Relaxed structures: Co2PdAl3

One point defect at a time was put into Co2PdAl3: Co vacancy; Pd vacancy. The perfect cell has 24 atoms. Its lattice was held, and the atoms relaxed.

Co2PdAl3 (P4/mmm), relaxed in PBEsol (VASP):
{"group": "P4/mmm", "cell": {"a": 2.804, "c": 9.323}, "sites": [["Al", "1d", 0.5, 0.5, 0.5], ["Al", "2h", 0.5, 0.5, 0.1894], ["Co", "2g", 0, 0, 0.344], ["Pd", "1a", 0, 0, 0]]}

Co2PdAl3 (P4/mmm), relaxed in rVV10 (our DFT code):
{"group": "P4/mmm", "cell": {"a": 2.84, "c": 9.469}, "sites": [["Al", "1d", 0.5, 0.5, 0.5], ["Al", "2h", 0.5, 0.5, 0.1903], ["Co", "2g", 0, 0, 0.3444], ["Pd", "1a", 0, 0, 0]]}

A neutral Co vacancy in Co2PdAl3 (P4/mmm), 24-atom cell, relaxed in r2SCAN (our DFT code):
{"group": "I4mm", "cell": {"a": 5.612, "c": 18.693}, "sites": [["Al", "8c", 0.2458, 0.2458, 0.2483], ["Al", "8c", 0.2475, 0.2475, 0.0966], ["Al", "8c", 0.2496, 0.2496, 0.905], ["Co", "2a", 0, 0, 0.33], ["Co", "2a", 0, 0, 0.6728], ["Co", "2a", 0, 0, 0.8279], ["Co", "4b", 0, 0.5, 0.1713], ["Co", "4b", 0, 0.5, 0.3254], ["Pd", "2a", 0, 0, 0.4981], ["Pd", "2a", 0, 0, 0.9977], ["Pd", "4b", 0, 0.5, 0.0041]]}

A neutral Co vacancy in Co2PdAl3 (P4/mmm), 24-atom cell, relaxed in PBEsol (VASP):
{"group": "I4mm", "cell": {"a": 5.608, "c": 18.646}, "sites": [["Al", "8c", 0.2458, 0.2458, 0.2484], ["Al", "8c", 0.2472, 0.2472, 0.0963], ["Al", "8c", 0.2494, 0.2494, 0.9053], ["Co", "2a", 0, 0, 0.3302], ["Co", "2a", 0, 0, 0.6724], ["Co", "2a", 0, 0, 0.8281], ["Co", "4b", 0, 0.5, 0.1712], ["Co", "4b", 0, 0.5, 0.3257], ["Pd", "2a", 0, 0, 0.4984], ["Pd", "2a", 0, 0, 0.9986], ["Pd", "4b", 0, 0.5, 0.0034]]}

A neutral Co vacancy in Co2PdAl3 (P4/mmm), 24-atom cell, relaxed in rVV10 (our DFT code):
{"group": "I4mm", "cell": {"a": 5.681, "c": 18.937}, "sites": [["Al", "8c", 0.2457, 0.2457, 0.2483], ["Al", "8c", 0.2469, 0.2469, 0.0969], ["Al", "8c", 0.2494, 0.2494, 0.9048], ["Co", "2a", 0, 0, 0.3296], ["Co", "2a", 0, 0, 0.6726], ["Co", "2a", 0, 0, 0.8278], ["Co", "4b", 0, 0.5, 0.1715], ["Co", "4b", 0, 0.5, 0.3257], ["Pd", "2a", 0, 0, 0.4986], ["Pd", "2a", 0, 0, 0.999], ["Pd", "4b", 0, 0.5, 0.0029]]}

A neutral Pd vacancy in Co2PdAl3 (P4/mmm), 24-atom cell, relaxed in r2SCAN (our DFT code) (doubtful: the result may have an error that comes from the set-up or the analysis):
{"group": "I4/mmm", "cell": {"a": 5.612, "c": 18.693}, "sites": [["Al", "8f", 0.25, 0.25, 0.25], ["Al", "16m", 0.2488, 0.2488, 0.0935], ["Co", "4e", 0, 0, 0.1709], ["Co", "4e", 0, 0, 0.3273], ["Co", "8g", 0, 0.5, 0.1711], ["Pd", "2b", 0, 0, 0.5], ["Pd", "4c", 0, 0.5, 0]]}

A neutral Pd vacancy in Co2PdAl3 (P4/mmm), 24-atom cell, relaxed in PBEsol (VASP) (doubtful: the result may have an error that comes from the set-up or the analysis):
{"group": "I4/mmm", "cell": {"a": 5.608, "c": 18.646}, "sites": [["Al", "8f", 0.25, 0.25, 0.25], ["Al", "16m", 0.248, 0.248, 0.0931], ["Co", "4e", 0, 0, 0.171], ["Co", "4e", 0, 0, 0.3278], ["Co", "8g", 0, 0.5, 0.1707], ["Pd", "2b", 0, 0, 0.5], ["Pd", "4c", 0, 0.5, 0]]}

A neutral Pd vacancy in Co2PdAl3 (P4/mmm), 24-atom cell, relaxed in rVV10 (our DFT code) (doubtful: the result may have an error that comes from the set-up or the analysis):
{"group": "I4/mmm", "cell": {"a": 5.681, "c": 18.937}, "sites": [["Al", "8f", 0.25, 0.25, 0.25], ["Al", "16m", 0.2485, 0.2485, 0.0937], ["Co", "4e", 0, 0, 0.1707], ["Co", "4e", 0, 0, 0.3273], ["Co", "8g", 0, 0.5, 0.1711], ["Pd", "2b", 0, 0, 0.5], ["Pd", "4c", 0, 0.5, 0]]}
